Trigonal K2RuO2F from first principles

K2RuO2F was derived from Li2RhO2F (P-3m1) by replacing Li by K, then replacing Rh by Ru.

Structure relaxed by r2SCAN in our DFT code. Also run on that structure: LDA+SOC (VASP). Relaxed separately: PBEsol (our DFT code).

Computing times, on virtual CPUs of a shared AMD EPYC server
Method | k-points | One run
r2SCAN (our DFT code) | 14×14×5 | 74 s on 1 CPU
PBEsol (our DFT code) | 14×14×5 | 43 s on 1 CPU
LDA+SOC (VASP) | 14×14×5 | not given
r2SCAN+rVV10 (VASP) | 14×14×5 | not given
HSE06 (our DFT code) | 13×13×5 | 2.3 min on 12 CPUs
RPA@r2SCAN (VASP) | n/a | not given
One run is the wall time to compute the 6-atom cell from scratch, at fixed geometry with those k-points, plus any analysis of its bands, orbitals and charges, which differs between methods. The RPA's time for a cell covers about twenty starts of its program, on the primitive cell and several k-meshes, which count as one run.

r2SCAN tends to overstate a metal's moments. r2SCAN often misses the gap of magnetic compounds like this one. The density of states is a broadened average over interpolated bands, and can be 20% or more from the value at the Fermi level itself. Bulk K2RuO2F was computed with parallel spins. At its relaxed geometry under PBEsol, the lower of two antiparallel starts ends within 15 meV per magnetic atom, so the true order is left open. That test may not hold for r2SCAN, which finds much larger moments.

Property | r2SCAN | PBEsol | LDA+SOC
Formation energy (eV/atom) | −1.736 | −1.568 | n/a
Spin moment per atom (μB) | 0.17 | 0.10 | 0.07
Volume per atom (Å³) | 13.99 | 13.78 | n/a
Bulk modulus (GPa) | n/a | 94 | n/a
Density of states at E_F (states/eV per atom) | 0.45 | 0.58 | 0.69
Shear modulus (GPa) | n/a | 46 | n/a

It has no band gap in r2SCAN, and the states at the Fermi level are mainly Ru d.

At 0 K, r2SCAN finds no imaginary vibration at the zone centre, though the hybrid HSE06 in our DFT code finds it unstable, with imaginary vibration at the zone centre (down to 188i cm⁻¹). The RPA's numerical error is about 5 meV per atom in a crystal with a clear gap and 15 in one without (40 in a magnetic metal), or at times three times that, so it doesn't resolve smaller differences. In RPA@r2SCAN (VASP), at the r2SCAN geometry, this crystal's formation energy from the elements is −1.709 eV/atom.

{"space_group": "P-3m1 (No. 164)", "abc_angstrom": [3.271, 3.271, 9.06], "angles": [90, 90, 120], "sites": [["K", "2d", 0.3333, 0.6667, 0.3103], ["O", "2d", 0.6667, 0.3333, 0.102], ["F", "1b", 0, 0, 0.5], ["Ru", "1a", 0, 0, 0]]}